Relaxed structures: RuCoSi2

Films of RuCoSi2 with (001) faces were cut to different thicknesses. Each has the bulk's composition, and bare surfaces. The in-plane lattice was held at the bulk's, and all atoms relaxed.

The (001) surface of RuCoSi2 (P21), 4.6 Å film, relaxed in PBEsol (VASP):
8
Lattice="4.5606 0 0 0 4.5603 0 0 0 16.2468" pbc="T T F"
Ru 4.065 3.823 6.604
Si 1.768 3.027 6.711
Si 4.144 1.534 7.414
Co 1.853 0.737 7.469
Co 2.691 3.017 8.778
Si 0.4 3.814 8.833
Si 2.776 0.747 9.536
Ru 0.479 1.542 9.642

The (001) surface of RuCoSi2 (P21), 13.7 Å film, spin-polarized, relaxed in PBEsol (VASP):
24
Lattice="4.5606 0 0 0 4.5603 0 0 0 25.3821" pbc="T T F"
Ru 4.063 3.869 6.62
Si 1.778 3.054 6.737
Si 4.158 1.567 7.355
Co 1.834 0.762 7.543
Co 2.749 2.889 8.821
Si 0.425 3.847 8.797
Si 2.69 0.702 9.635
Ru 0.518 1.639 9.754
Ru 4.003 3.905 11.067
Si 1.838 2.978 11.19
Si 4.113 1.543 11.996
Co 1.77 0.607 12.071
Co 2.742 2.888 13.311
Si 0.398 3.823 13.386
Si 2.673 0.698 14.193
Ru 0.508 1.625 14.315
Ru 3.993 3.919 15.629
Si 1.821 2.983 15.747
Co 1.762 0.609 16.562
Si 4.086 1.566 16.585
Co 2.677 3.042 17.84
Si 0.354 3.847 18.027
Si 2.733 0.774 18.645
Ru 0.449 1.589 18.762
